Relaxed structures: In2GaN3

In In2GaN3, one Ga atom in 8 (site 2 of 2) was replaced by Al, Si or Ge. All runs used one cell of 48 atoms, in which the atoms and the lattice relaxed.

In2GaN3 (R3), relaxed in HSE06:
{"group": "R3", "cell": {"a": 5.919, "c": 16.625}, "sites": [["Ga", "3a", 0, 0, 0.1696], ["Ga", "3a", 0, 0, 0.833], ["In", "3a", 0, 0, 0.4993], ["In", "9b", 0.0054, 0.3384, 0.667], ["N", "3a", 0, 0, 0.288], ["N", "3a", 0, 0, 0.6263], ["N", "3a", 0, 0, 0.9499], ["N", "9b", 0.0258, 0.3359, 0.7976]]}

Al substituting for Ga (site 2 of 2) in In2GaN3 (R3), 1 in 8, relaxed in r2SCAN:
{"group": "R3", "cell": {"a": 11.839, "c": 16.66}, "sites": [["Al", "3a", 0, 0, 0.1696], ["Ga", "3a", 0, 0, 0.8331], ["Ga", "9b", 0.0011, 0.5005, 0.8328], ["Ga", "9b", 0.1666, 0.8331, 0.503], ["In", "3a", 0, 0, 0.4994], ["In", "9b", 0.0002, 0.8365, 0.0012], ["In", "9b", 0.0027, 0.8342, 0.3334], ["In", "9b", 0.0028, 0.3334, 0.3338], ["In", "9b", 0.1666, 0.6696, 0.3339], ["In", "9b", 0.167, 0.8326, 0.8328], ["N", "3a", 0, 0, 0.2842], ["N", "3a", 0, 0, 0.6263], ["N", "3a", 0, 0, 0.9493], ["N", "9b", 0.0001, 0.5002, 0.6265], ["N", "9b", 0.0001, 0.5001, 0.9492], ["N", "9b", 0.001, 0.8208, 0.4641], ["N", "9b", 0.0015, 0.3213, 0.4644], ["N", "9b", 0.0124, 0.8511, 0.1322], ["N", "9b", 0.1666, 0.8329, 0.621], ["N", "9b", 0.1681, 0.155, 0.7978]]}

Al substituting for Ga (site 2 of 2) in In2GaN3 (R3), 1 in 8, relaxed in PBEsol:
{"group": "R3", "cell": {"a": 11.815, "c": 16.643}, "sites": [["Al", "3a", 0, 0, 0.1694], ["Ga", "3a", 0, 0, 0.8329], ["Ga", "9b", 0.0009, 0.5004, 0.8327], ["Ga", "9b", 0.1666, 0.8331, 0.503], ["In", "3a", 0, 0, 0.4995], ["In", "9b", 0.0001, 0.8364, 0.0013], ["In", "9b", 0.0028, 0.8343, 0.3335], ["In", "9b", 0.0028, 0.3335, 0.334], ["In", "9b", 0.1665, 0.6695, 0.334], ["In", "9b", 0.167, 0.8326, 0.8328], ["N", "3a", 0, 0, 0.2844], ["N", "3a", 0, 0, 0.6263], ["N", "3a", 0, 0, 0.9493], ["N", "9b", 0.0001, 0.5002, 0.6265], ["N", "9b", 0.0001, 0.5001, 0.9492], ["N", "9b", 0.001, 0.8211, 0.464], ["N", "9b", 0.0014, 0.3215, 0.4643], ["N", "9b", 0.0122, 0.8505, 0.132], ["N", "9b", 0.1666, 0.833, 0.621], ["N", "9b", 0.168, 0.1553, 0.7977]]}

Al substituting for Ga (site 2 of 2) in In2GaN3 (R3), 1 in 8, relaxed in HSE06:
{"group": "R3", "cell": {"a": 11.823, "c": 16.606}, "sites": [["Al", "3a", 0, 0, 0.1695], ["Ga", "3a", 0, 0, 0.833], ["Ga", "9b", 0.001, 0.5004, 0.8328], ["Ga", "9b", 0.1665, 0.8331, 0.5029], ["In", "3a", 0, 0, 0.4994], ["In", "9b", 0.0003, 0.8365, 0.001], ["In", "9b", 0.0026, 0.8341, 0.3332], ["In", "9b", 0.0026, 0.3334, 0.3337], ["In", "9b", 0.1667, 0.6694, 0.3337], ["In", "9b", 0.1671, 0.8326, 0.8328], ["N", "3a", 0, 0, 0.2847], ["N", "3a", 0, 0, 0.6264], ["N", "3a", 0, 0, 0.9498], ["N", "9b", 0.0001, 0.5, 0.9498], ["N", "9b", 0.0001, 0.5002, 0.6266], ["N", "9b", 0.0009, 0.8214, 0.4639], ["N", "9b", 0.0015, 0.322, 0.4643], ["N", "9b", 0.0118, 0.8504, 0.132], ["N", "9b", 0.1666, 0.8329, 0.6214], ["N", "9b", 0.168, 0.1557, 0.7976]]}

Si substituting for Ga (site 2 of 2) in In2GaN3 (R3), 1 in 8, relaxed in r2SCAN:
{"group": "R3", "cell": {"a": 11.825, "c": 16.685}, "sites": [["Ga", "3a", 0, 0, 0.8326], ["Ga", "9b", 0.0018, 0.4983, 0.8335], ["Ga", "9b", 0.1655, 0.8318, 0.5031], ["In", "3a", 0, 0, 0.4994], ["In", "9b", 0.0024, 0.8345, 0.333], ["In", "9b", 0.0032, 0.3342, 0.3343], ["In", "9b", 0.1628, 0.1626, 0.0012], ["In", "9b", 0.1664, 0.3344, 0.8335], ["In", "9b", 0.1666, 0.6698, 0.334], ["N", "3a", 0, 0, 0.2758], ["N", "3a", 0, 0, 0.6259], ["N", "3a", 0, 0, 0.9486], ["N", "9b", 0.0004, 0.5004, 0.6271], ["N", "9b", 0.0011, 0.5005, 0.9491], ["N", "9b", 0.0023, 0.3216, 0.4646], ["N", "9b", 0.0122, 0.8616, 0.134], ["N", "9b", 0.1525, 0.6678, 0.1301], ["N", "9b", 0.1663, 0.8324, 0.6211], ["N", "9b", 0.1683, 0.1563, 0.7977], ["Si", "3a", 0, 0, 0.169]]}

Si substituting for Ga (site 2 of 2) in In2GaN3 (R3), 1 in 8, relaxed in PBEsol:
{"group": "R3", "cell": {"a": 11.801, "c": 16.665}, "sites": [["Ga", "3a", 0, 0, 0.8324], ["Ga", "9b", 0.0018, 0.4984, 0.8333], ["Ga", "9b", 0.1655, 0.8319, 0.503], ["In", "3a", 0, 0, 0.4994], ["In", "9b", 0.0025, 0.8346, 0.3331], ["In", "9b", 0.0032, 0.3342, 0.3344], ["In", "9b", 0.1629, 0.1626, 0.0013], ["In", "9b", 0.1664, 0.3345, 0.8335], ["In", "9b", 0.1665, 0.6697, 0.3341], ["N", "3a", 0, 0, 0.2761], ["N", "3a", 0, 0, 0.626], ["N", "3a", 0, 0, 0.9486], ["N", "9b", 0.0004, 0.5004, 0.6271], ["N", "9b", 0.0011, 0.5005, 0.9491], ["N", "9b", 0.0023, 0.3219, 0.4644], ["N", "9b", 0.0121, 0.861, 0.1338], ["N", "9b", 0.1528, 0.6677, 0.1301], ["N", "9b", 0.1663, 0.8324, 0.6211], ["N", "9b", 0.1683, 0.1566, 0.7976], ["Si", "3a", 0, 0, 0.1689]]}

Si substituting for Ga (site 2 of 2) in In2GaN3 (R3), 1 in 8, relaxed in HSE06:
{"group": "R3", "cell": {"a": 11.809, "c": 16.637}, "sites": [["Ga", "3a", 0, 0, 0.8325], ["Ga", "9b", 0.0016, 0.4981, 0.8336], ["Ga", "9b", 0.1655, 0.8317, 0.503], ["In", "3a", 0, 0, 0.4994], ["In", "9b", 0.0023, 0.8345, 0.3328], ["In", "9b", 0.003, 0.3339, 0.3342], ["In", "9b", 0.1627, 0.1627, 0.001], ["In", "9b", 0.1664, 0.3346, 0.8336], ["In", "9b", 0.1666, 0.6696, 0.3338], ["N", "3a", 0, 0, 0.276], ["N", "3a", 0, 0, 0.6261], ["N", "3a", 0, 0, 0.9489], ["N", "9b", 0.0004, 0.5004, 0.6272], ["N", "9b", 0.0011, 0.5005, 0.9496], ["N", "9b", 0.0023, 0.3224, 0.4645], ["N", "9b", 0.0115, 0.861, 0.1338], ["N", "9b", 0.1531, 0.6678, 0.13], ["N", "9b", 0.1665, 0.8324, 0.6216], ["N", "9b", 0.1683, 0.1571, 0.7975], ["Si", "3a", 0, 0, 0.1688]]}

Ge substituting for Ga (site 2 of 2) in In2GaN3 (R3), 1 in 8, relaxed in r2SCAN:
{"group": "R3", "cell": {"a": 11.859, "c": 16.719}, "sites": [["Ga", "3a", 0, 0, 0.8326], ["Ga", "9b", 0, 0.5008, 0.1698], ["Ga", "9b", 0.1649, 0.3338, 0.1671], ["Ge", "3a", 0, 0, 0.1692], ["In", "3a", 0, 0, 0.4994], ["In", "9b", 0.0013, 0.4996, 0.4997], ["In", "9b", 0.0025, 0.8326, 0.334], ["In", "9b", 0.0029, 0.3337, 0.3343], ["In", "9b", 0.1639, 0.1635, 0.9998], ["In", "9b", 0.167, 0.6697, 0.334], ["N", "3a", 0, 0, 0.2825], ["N", "3a", 0, 0, 0.6259], ["N", "3a", 0, 0, 0.9489], ["N", "9b", 0.0001, 0.5, 0.6265], ["N", "9b", 0.0002, 0.5003, 0.2876], ["N", "9b", 0.0007, 0.5002, 0.9494], ["N", "9b", 0.0019, 0.3211, 0.4645], ["N", "9b", 0.0121, 0.853, 0.1321], ["N", "9b", 0.1527, 0.6668, 0.1307], ["N", "9b", 0.1682, 0.155, 0.7977]]}

Ge substituting for Ga (site 2 of 2) in In2GaN3 (R3), 1 in 8, relaxed in PBEsol:
{"group": "R3", "cell": {"a": 11.835, "c": 16.699}, "sites": [["Ga", "3a", 0, 0, 0.8325], ["Ga", "9b", 0, 0.5008, 0.1697], ["Ga", "9b", 0.1649, 0.3339, 0.1669], ["Ge", "3a", 0, 0, 0.1692], ["In", "3a", 0, 0, 0.4995], ["In", "9b", 0.0013, 0.4996, 0.4997], ["In", "9b", 0.0025, 0.8327, 0.3341], ["In", "9b", 0.0029, 0.3338, 0.3344], ["In", "9b", 0.1639, 0.1634, 0.9999], ["In", "9b", 0.1669, 0.6696, 0.3341], ["N", "3a", 0, 0, 0.2829], ["N", "3a", 0, 0, 0.626], ["N", "3a", 0, 0, 0.9489], ["N", "9b", 0.0001, 0.5, 0.6265], ["N", "9b", 0.0002, 0.5003, 0.2876], ["N", "9b", 0.0007, 0.5002, 0.9494], ["N", "9b", 0.002, 0.3214, 0.4644], ["N", "9b", 0.0119, 0.8523, 0.1319], ["N", "9b", 0.1531, 0.6667, 0.1306], ["N", "9b", 0.1682, 0.1553, 0.7976]]}

Ge substituting for Ga (site 2 of 2) in In2GaN3 (R3), 1 in 8, relaxed in HSE06:
{"group": "R3", "cell": {"a": 11.842, "c": 16.672}, "sites": [["Ga", "3a", 0, 0, 0.8325], ["Ga", "9b", 0.1648, 0.3339, 0.1671], ["Ga", "9b", 0.1659, 0.8325, 0.503], ["Ge", "3a", 0, 0, 0.1691], ["In", "3a", 0, 0, 0.4995], ["In", "9b", 0.0011, 0.4995, 0.4998], ["In", "9b", 0.0023, 0.8326, 0.3339], ["In", "9b", 0.0027, 0.3335, 0.3341], ["In", "9b", 0.1638, 0.1635, 0.9996], ["In", "9b", 0.1669, 0.6695, 0.3338], ["N", "3a", 0, 0, 0.2827], ["N", "3a", 0, 0, 0.6261], ["N", "3a", 0, 0, 0.9493], ["N", "9b", 0.0001, 0.5001, 0.288], ["N", "9b", 0.0002, 0.5001, 0.6266], ["N", "9b", 0.0007, 0.5002, 0.9499], ["N", "9b", 0.002, 0.3218, 0.4644], ["N", "9b", 0.0115, 0.8527, 0.132], ["N", "9b", 0.1534, 0.6669, 0.1306], ["N", "9b", 0.1682, 0.1558, 0.7975]]}
